Relaxed structures: ZrTiGe

In ZrTiGe, a fraction x of the Ti atoms was replaced by Nb. Every composition used one cell of 12 atoms with 4 of these sites, and the atoms and the lattice relaxed.

ZrTiGe (P4/nmm), relaxed in vdW-DF2 (VASP):
{"group": "P4/nmm", "origin": 2, "cell": {"a": 3.91, "c": 7.571}, "sites": [["Ge", "2c", 0.25, 0.25, 0.2616], ["Ti", "2a", 0.25, 0.75, 0], ["Zr", "2c", 0.25, 0.25, 0.6444]]}

ZrTiGe (P4/nmm), relaxed in LDA (GPAW):
{"group": "P4/nmm", "origin": 2, "cell": {"a": 3.748, "c": 7.321}, "sites": [["Ge", "2c", 0.25, 0.25, 0.2605], ["Ti", "2a", 0.25, 0.75, 0], ["Zr", "2c", 0.25, 0.25, 0.6422]]}

ZrTiGe (P4/nmm), relaxed in r2SCAN+SOC (our DFT code):
{"group": "P4/nmm", "origin": 2, "cell": {"a": 3.829, "c": 7.415}, "sites": [["Ge", "2c", 0.25, 0.25, 0.2595], ["Ti", "2a", 0.25, 0.75, 0], ["Zr", "2c", 0.25, 0.25, 0.6438]]}

ZrTiGe (P4/nmm), relaxed in HSE06 (our DFT code):
{"group": "P4/nmm", "origin": 2, "cell": {"a": 3.829, "c": 7.368}, "sites": [["Ge", "2c", 0.25, 0.25, 0.2592], ["Ti", "2a", 0.25, 0.75, 0], ["Zr", "2c", 0.25, 0.25, 0.645]]}

ZrTiGe (P4/nmm), relaxed in HISS (our DFT code):
{"group": "P4/nmm", "origin": 2, "cell": {"a": 3.83, "c": 7.327}, "sites": [["Ge", "2c", 0.25, 0.25, 0.2585], ["Ti", "2a", 0.25, 0.75, 0], ["Zr", "2c", 0.25, 0.25, 0.646]]}

ZrTiGe (P4/nmm), relaxed in rev-vdW-DF2 (CP2K):
{"group": "P4/nmm", "origin": 2, "cell": {"a": 3.828, "c": 7.455}, "sites": [["Ge", "2c", 0.25, 0.25, 0.2609], ["Ti", "2a", 0.25, 0.75, 0], ["Zr", "2c", 0.25, 0.25, 0.6423]]}

Zr4Ti3NbGe4 (I-42m), relaxed in PBEsol (our DFT code):
{"group": "I-42m", "cell": {"a": 5.354, "c": 14.865}, "sites": [["Ge", "8i", 0.2474, 0.2474, 0.6302], ["Nb", "2a", 0, 0, 0], ["Ti", "2b", 0, 0, 0.5], ["Ti", "4c", 0, 0.5, 0], ["Zr", "8i", 0.2484, 0.2484, 0.8199]]}

Zr4Ti3NbGe4 (I-42m), relaxed in vdW-DF2 (VASP):
{"group": "I-42m", "cell": {"a": 5.527, "c": 15.268}, "sites": [["Ge", "8i", 0.2471, 0.2471, 0.631], ["Nb", "2a", 0, 0, 0], ["Ti", "2b", 0, 0, 0.5], ["Ti", "4c", 0, 0.5, 0], ["Zr", "8i", 0.2483, 0.2483, 0.8207]]}

Zr4Ti3NbGe4 (I-42m), relaxed in r2SCAN+SOC (our DFT code):
{"group": "I-42m", "cell": {"a": 5.411, "c": 14.957}, "sites": [["Ge", "8i", 0.2475, 0.2475, 0.63], ["Nb", "2a", 0, 0, 0], ["Ti", "2b", 0, 0, 0.5], ["Ti", "4c", 0, 0.5, 0], ["Zr", "8i", 0.2485, 0.2485, 0.8206]]}

Zr2TiNbGe2 (P-4m2), relaxed in vdW-DF2 (VASP):
{"group": "P-4m2", "cell": {"a": 3.909, "c": 7.684}, "sites": [["Ge", "2g", 0, 0.5, 0.7378], ["Nb", "1b", 0.5, 0.5, 0], ["Ti", "1a", 0, 0, 0], ["Zr", "2g", 0, 0.5, 0.3611]]}

Zr2TiNbGe2 (P-4m2), relaxed in LDA (GPAW):
{"group": "P-4m2", "cell": {"a": 3.752, "c": 7.415}, "sites": [["Ge", "2g", 0, 0.5, 0.7388], ["Nb", "1b", 0.5, 0.5, 0], ["Ti", "1a", 0, 0, 0], ["Zr", "2g", 0, 0.5, 0.362]]}

Zr2TiNbGe2 (P-4m2), relaxed in r2SCAN+SOC (our DFT code):
{"group": "P-4m2", "cell": {"a": 3.824, "c": 7.53}, "sites": [["Ge", "2g", 0, 0.5, 0.7399], ["Nb", "1b", 0.5, 0.5, 0], ["Ti", "1a", 0, 0, 0], ["Zr", "2g", 0, 0.5, 0.3614]]}

Zr2TiNbGe2 (P-4m2), relaxed in HSE06 (our DFT code):
{"group": "P-4m2", "cell": {"a": 3.811, "c": 7.512}, "sites": [["Ge", "2g", 0, 0.5, 0.7408], ["Nb", "1b", 0.5, 0.5, 0], ["Ti", "1a", 0, 0, 0], ["Zr", "2g", 0, 0.5, 0.362]]}

Zr2TiNbGe2 (P-4m2), relaxed in HISS (our DFT code):
{"group": "P-4m2", "cell": {"a": 3.805, "c": 7.492}, "sites": [["Ge", "2g", 0, 0.5, 0.7414], ["Nb", "1b", 0.5, 0.5, 0], ["Ti", "1a", 0, 0, 0], ["Zr", "2g", 0, 0.5, 0.3618]]}

Zr2TiNbGe2 (P-4m2), relaxed in rev-vdW-DF2 (CP2K):
{"group": "P-4m2", "cell": {"a": 3.826, "c": 7.55}, "sites": [["Ge", "2g", 0, 0.5, 0.7378], ["Nb", "1b", 0.5, 0.5, 0], ["Ti", "1a", 0, 0, 0], ["Zr", "2g", 0, 0.5, 0.3619]]}

Zr4TiNb3Ge4 (I-42m), relaxed in PBEsol (our DFT code):
{"group": "I-42m", "cell": {"a": 5.376, "c": 14.98}, "sites": [["Ge", "8i", 0.2469, 0.2469, 0.1313], ["Nb", "2b", 0, 0, 0.5], ["Nb", "4c", 0, 0.5, 0], ["Ti", "2a", 0, 0, 0], ["Zr", "8i", 0.2486, 0.2486, 0.3188]]}

Zr4TiNb3Ge4 (I-42m), relaxed in vdW-DF2 (VASP):
{"group": "I-42m", "cell": {"a": 5.551, "c": 15.408}, "sites": [["Ge", "8i", 0.247, 0.247, 0.1319], ["Nb", "2b", 0, 0, 0.5], ["Nb", "4c", 0, 0.5, 0], ["Ti", "2a", 0, 0, 0], ["Zr", "8i", 0.2488, 0.2488, 0.3191]]}

Zr4TiNb3Ge4 (I-42m), relaxed in r2SCAN+SOC (our DFT code):
{"group": "I-42m", "cell": {"a": 5.426, "c": 15.102}, "sites": [["Ge", "8i", 0.2472, 0.2472, 0.1308], ["Nb", "2b", 0, 0, 0.5], ["Nb", "4c", 0, 0.5, 0], ["Ti", "2a", 0, 0, 0], ["Zr", "8i", 0.2489, 0.2489, 0.3189]]}

ZrNbGe (P4/nmm), relaxed in r2SCAN (our DFT code):
{"group": "P4/nmm", "origin": 2, "cell": {"a": 3.85, "c": 7.57}, "sites": [["Ge", "2c", 0.25, 0.25, 0.2626], ["Nb", "2a", 0.25, 0.75, 0], ["Zr", "2c", 0.25, 0.25, 0.6369]]}

ZrNbGe (P4/nmm), relaxed in PBEsol (our DFT code):
{"group": "P4/nmm", "origin": 2, "cell": {"a": 3.818, "c": 7.502}, "sites": [["Ge", "2c", 0.25, 0.25, 0.2636], ["Nb", "2a", 0.25, 0.75, 0], ["Zr", "2c", 0.25, 0.25, 0.6372]]}

ZrNbGe (P4/nmm), relaxed in vdW-DF2 (VASP):
{"group": "P4/nmm", "origin": 2, "cell": {"a": 3.94, "c": 7.722}, "sites": [["Ge", "2c", 0.25, 0.25, 0.2651], ["Nb", "2a", 0.25, 0.75, 0], ["Zr", "2c", 0.25, 0.25, 0.6373]]}

ZrNbGe (P4/nmm), relaxed in r2SCAN+SOC (our DFT code):
{"group": "P4/nmm", "origin": 2, "cell": {"a": 3.851, "c": 7.57}, "sites": [["Ge", "2c", 0.25, 0.25, 0.2625], ["Nb", "2a", 0.25, 0.75, 0], ["Zr", "2c", 0.25, 0.25, 0.6369]]}

ZrNbGe (P4/nmm), relaxed in HSE06 (our DFT code):
{"group": "P4/nmm", "origin": 2, "cell": {"a": 3.838, "c": 7.543}, "sites": [["Ge", "2c", 0.25, 0.25, 0.2612], ["Nb", "2a", 0.25, 0.75, 0], ["Zr", "2c", 0.25, 0.25, 0.6365]]}
